Relaxed structures: Mg3NbIr4

The Mg and Nb atoms of Mg3NbIr4 were arranged in different patterns on the sites that they share. All patterns used one cell of 16 atoms with 8 of these sites, and the atoms and the lattice relaxed.

Mg3NbIr4 (P4/mmm), relaxed in PBEsol:
{"group": "P4/mmm", "cell": {"a": 4.382, "c": 6.196}, "sites": [["Ir", "4i", 0, 0.5, 0.2532], ["Mg", "1a", 0, 0, 0], ["Mg", "1b", 0, 0, 0.5], ["Mg", "1c", 0.5, 0.5, 0], ["Nb", "1d", 0.5, 0.5, 0.5]]}

Mg3NbIr4 (P4/mmm), relaxed in r2SCAN+SOC:
{"group": "P4/mmm", "cell": {"a": 4.399, "c": 6.21}, "sites": [["Ir", "4i", 0, 0.5, 0.2527], ["Mg", "1a", 0, 0, 0], ["Mg", "1b", 0, 0, 0.5], ["Mg", "1c", 0.5, 0.5, 0], ["Nb", "1d", 0.5, 0.5, 0.5]]}

Mg3NbIr4 (I41/amd), relaxed in PBEsol:
{"group": "I4_1/amd", "origin": 2, "cell": {"a": 6.21, "c": 12.362}, "sites": [["Ir", "16f", 0.2457, 0, 0.5], ["Mg", "4a", 0, 0.25, 0.875], ["Mg", "8e", 0, 0.25, 0.1235], ["Nb", "4b", 0, 0.25, 0.375]]}

Mg3NbIr4 (I4/mmm), relaxed in PBEsol:
{"group": "I4/mmm", "cell": {"a": 6.204, "c": 12.408}, "sites": [["Ir", "8f", 0.25, 0.25, 0.25], ["Ir", "8h", 0.2428, 0.2428, 0], ["Mg", "4e", 0, 0, 0.3777], ["Mg", "8g", 0, 0.5, 0.1251], ["Nb", "4e", 0, 0, 0.1282]]}

Mg3NbIr4 (I4/mmm), relaxed in r2SCAN+SOC:
{"group": "I4/mmm", "cell": {"a": 6.223, "c": 12.452}, "sites": [["Ir", "8f", 0.25, 0.25, 0.25], ["Ir", "8h", 0.2437, 0.2437, 0], ["Mg", "4e", 0, 0, 0.3772], ["Mg", "8g", 0, 0.5, 0.1252], ["Nb", "4e", 0, 0, 0.1278]]}

Mg3NbIr4 (Cmmm), relaxed in r2SCAN:
{"group": "Cmmm", "cell": {"a": 6.2, "b": 12.376, "c": 3.15}, "sites": [["Ir", "8q", 0.2453, 0.3768, 0.5], ["Mg", "2a", 0, 0, 0], ["Mg", "4i", 0, 0.2482, 0], ["Nb", "2b", 0, 0.5, 0]]}

Mg3NbIr4 (Cmmm), relaxed in PBEsol:
{"group": "Cmmm", "cell": {"a": 6.18, "b": 12.331, "c": 3.141}, "sites": [["Ir", "8q", 0.245, 0.3769, 0.5], ["Mg", "2a", 0, 0, 0], ["Mg", "4i", 0, 0.2482, 0], ["Nb", "2b", 0, 0.5, 0]]}
